Relaxed structures: GaP

Superlattices of GaP and AlP were built with (001) interfaces. Each has n planes of Ga and then n of Al, and n was varied. Each stands free: its atoms and lattice relaxed, so the two kinds of layer share one in-plane lattice. The two pure crystals are given unstrained, in the same structure.

GaP (F-43m), relaxed in LDA (GPAW):
{"group": "F-43m", "cell": {"a": 5.435}, "sites": [["Ga", "4a", 0, 0, 0], ["P", "4c", 0.25, 0.25, 0.25]]}

GaP (F-43m), relaxed in OFR2 (VASP):
{"group": "F-43m", "cell": {"a": 5.431}, "sites": [["Ga", "4a", 0, 0, 0], ["P", "4c", 0.25, 0.25, 0.25]]}

AlGaP2 (P-4m2), 1 + 1 superlattice, relaxed in r2SCAN (our DFT code):
{"group": "P-4m2", "cell": {"a": 3.867, "c": 5.463}, "sites": [["Al", "1a", 0, 0, 0], ["Ga", "1c", 0.5, 0.5, 0.5], ["P", "2g", 0, 0.5, 0.7501]]}

AlGaP2 (P-4m2), 1 + 1 superlattice, relaxed in LDA (GPAW):
{"group": "P-4m2", "cell": {"a": 3.846, "c": 5.43}, "sites": [["Al", "1a", 0, 0, 0], ["Ga", "1c", 0.5, 0.5, 0.5], ["P", "2g", 0, 0.5, 0.7515]]}

AlGaP2 (P-4m2), 1 + 1 superlattice, relaxed in OFR2 (VASP):
{"group": "P-4m2", "cell": {"a": 3.853, "c": 5.441}, "sites": [["Al", "1a", 0, 0, 0], ["Ga", "1c", 0.5, 0.5, 0.5], ["P", "2g", 0, 0.5, 0.7498]]}

AlGaP2 (P-4m2), 2 + 2 superlattice, relaxed in r2SCAN (our DFT code):
{"group": "P-4m2", "cell": {"a": 3.866, "c": 10.925}, "sites": [["Al", "2g", 0, 0.5, 0.3745], ["Ga", "2g", 0, 0.5, 0.8756], ["P", "1b", 0.5, 0.5, 0], ["P", "1c", 0.5, 0.5, 0.5], ["P", "2e", 0, 0, 0.2494]]}

AlGaP2 (P-4m2), 2 + 2 superlattice, relaxed in LDA (GPAW):
{"group": "P-4m2", "cell": {"a": 3.846, "c": 10.859}, "sites": [["Al", "2g", 0, 0.5, 0.375], ["Ga", "2g", 0, 0.5, 0.875], ["P", "1b", 0.5, 0.5, 0], ["P", "1c", 0.5, 0.5, 0.5], ["P", "2e", 0, 0, 0.2507]]}

AlGaP2 (P-4m2), 2 + 2 superlattice, relaxed in OFR2 (VASP):
{"group": "P-4m2", "cell": {"a": 3.853, "c": 10.896}, "sites": [["Al", "2g", 0, 0.5, 0.3744], ["Ga", "2g", 0, 0.5, 0.8757], ["P", "1b", 0.5, 0.5, 0], ["P", "1c", 0.5, 0.5, 0.5], ["P", "2e", 0, 0, 0.2492]]}

AlGaP2 (P-4m2), 3 + 3 superlattice, relaxed in r2SCAN (our DFT code):
{"group": "P-4m2", "cell": {"a": 3.866, "c": 16.389}, "sites": [["Al", "1c", 0.5, 0.5, 0.5], ["Al", "2e", 0, 0, 0.3326], ["Ga", "1a", 0, 0, 0], ["Ga", "2f", 0.5, 0.5, 0.1659], ["P", "2g", 0, 0.5, 0.2492], ["P", "2g", 0, 0.5, 0.5837], ["P", "2g", 0, 0.5, 0.9171]]}

AlGaP2 (P-4m2), 3 + 3 superlattice, relaxed in LDA (GPAW):
{"group": "P-4m2", "cell": {"a": 3.846, "c": 16.292}, "sites": [["Al", "1c", 0.5, 0.5, 0.5], ["Al", "2e", 0, 0, 0.3333], ["Ga", "1a", 0, 0, 0], ["Ga", "2f", 0.5, 0.5, 0.1666], ["P", "2g", 0, 0.5, 0.2504], ["P", "2g", 0, 0.5, 0.5834], ["P", "2g", 0, 0.5, 0.9167]]}

AlGaP2 (P-4m2), 3 + 3 superlattice, relaxed in OFR2 (VASP):
{"group": "P-4m2", "cell": {"a": 3.852, "c": 16.343}, "sites": [["Al", "1c", 0.5, 0.5, 0.5], ["Al", "2e", 0, 0, 0.3325], ["Ga", "1a", 0, 0, 0], ["Ga", "2f", 0.5, 0.5, 0.1658], ["P", "2g", 0, 0.5, 0.249], ["P", "2g", 0, 0.5, 0.5838], ["P", "2g", 0, 0.5, 0.9171]]}

AlGaP2 (P-4m2), 4 + 4 superlattice, relaxed in r2SCAN (our DFT code):
{"group": "P-4m2", "cell": {"a": 3.865, "c": 21.853}, "sites": [["Al", "2g", 0, 0.5, 0.3116], ["Al", "2g", 0, 0.5, 0.5628], ["Ga", "2g", 0, 0.5, 0.0622], ["Ga", "2g", 0, 0.5, 0.8134], ["P", "1a", 0, 0, 0], ["P", "1d", 0, 0, 0.5], ["P", "2e", 0, 0, 0.2491], ["P", "2f", 0.5, 0.5, 0.1244], ["P", "2f", 0.5, 0.5, 0.3744]]}

AlGaP2 (P-4m2), 4 + 4 superlattice, relaxed in LDA (GPAW):
{"group": "P-4m2", "cell": {"a": 3.845, "c": 21.725}, "sites": [["Al", "2g", 0, 0.5, 0.3124], ["Al", "2g", 0, 0.5, 0.5625], ["Ga", "2g", 0, 0.5, 0.0625], ["Ga", "2g", 0, 0.5, 0.8125], ["P", "1a", 0, 0, 0], ["P", "1d", 0, 0, 0.5], ["P", "2e", 0, 0, 0.2503], ["P", "2f", 0.5, 0.5, 0.125], ["P", "2f", 0.5, 0.5, 0.3749]]}

AlGaP2 (P-4m2), 4 + 4 superlattice, relaxed in OFR2 (VASP):
{"group": "P-4m2", "cell": {"a": 3.852, "c": 21.791}, "sites": [["Al", "2g", 0, 0.5, 0.3116], ["Al", "2g", 0, 0.5, 0.5628], ["Ga", "2g", 0, 0.5, 0.0622], ["Ga", "2g", 0, 0.5, 0.8135], ["P", "1a", 0, 0, 0], ["P", "1d", 0, 0, 0.5], ["P", "2e", 0, 0, 0.249], ["P", "2f", 0.5, 0.5, 0.1243], ["P", "2f", 0.5, 0.5, 0.3744]]}

AlP (F-43m), relaxed in OFR2 (VASP):
{"group": "F-43m", "cell": {"a": 5.463}, "sites": [["Al", "4a", 0, 0, 0], ["P", "4c", 0.25, 0.25, 0.25]]}
